Orthorhombic Ag2Cu7Al3 from first principles

The starting structure is that of Cu3Al (Fm-3m), with 2/9 of the Cu replaced by Ag in one ordered arrangement.

Method
We optimised the atoms and lattice with plane-wave r2SCAN in our DFT code, keeping the symmetry. We then ran the hybrid HSE06 (our DFT code) on the result. For comparison we relaxed it with PBEsol (our DFT code) and the machine-learned potential PET-MAD-S 1.6.

Computing times, on virtual CPUs of a shared AMD EPYC server
Method | k-points | One run
r2SCAN (our DFT code) | 9×9×9 | 3.3 min on 2 CPUs
r2SCAN (VASP) | 9×9×9 | not given
PBEsol (our DFT code) | 9×9×9 | 3.1 min on 1 CPU
r2SCAN+D3(BJ)-ATM (our DFT code) | 9×9×9 | 2.3 min on 2 CPUs
HSE06 (our DFT code) | 9×9×9 | 2.6 min on 16 CPUs
HISS (our DFT code) | 9×9×9 | 2.3 min on 16 CPUs
PET-MAD-S 1.6 | n/a | under 1 s on 1 CPU
One run is the wall time to compute the 12-atom cell from scratch, at fixed geometry with those k-points, plus any analysis of its bands, orbitals and charges, which differs between methods.

HSE06 tends to make a metal's bands too wide and its moments too large, so a GGA is often nearer to measurement. The density of states is a broadened average over interpolated bands, and can be 20% or more from the value at the Fermi level itself.

Structure
Orthorhombic, Imm2 (No. 44), with a = 3.674 Å, b = 11.126 Å, c = 7.688 Å
Al 2a (0, 0, 0.013), 4d (0, 0.3238, 0.995)
Cu 4d (0, 0.3313, 0.506), 4d (0, 0.1741, 0.752), 2b (1/2, 0, 0.239), 4d (0, 0.1708, 0.246)
Ag 2b (0, 1/2, 0.260), 2a (0, 0, 0.489)

Stability
At 0 K, PBEsol finds no imaginary vibration at the zone centre.

Properties
Property | r2SCAN | HSE06 | PBEsol | PET-MAD-S 1.6
Formation energy (eV/atom) | −0.115 | n/a | −0.139 | −0.109
Volume per atom (Å³) | 13.10 | n/a | 12.93 | 13.10
Bulk modulus (GPa) | n/a | n/a | 143 | 125
Density of states within 0.4 eV of E_F (states/eV per atom) | 0.27 | 0.23 | 0.28 | n/a
Shear modulus (GPa) | n/a | n/a | 39 | 46
Debye temperature from elasticity (K) | n/a | n/a | 319 | 345
Highest phonon at Γ (cm⁻¹) | n/a | n/a | 303 | 294

It has no band gap in r2SCAN. It has none in HSE06 or HISS either. The force field EAM disagrees on the volume per atom, giving 14.30 Å³.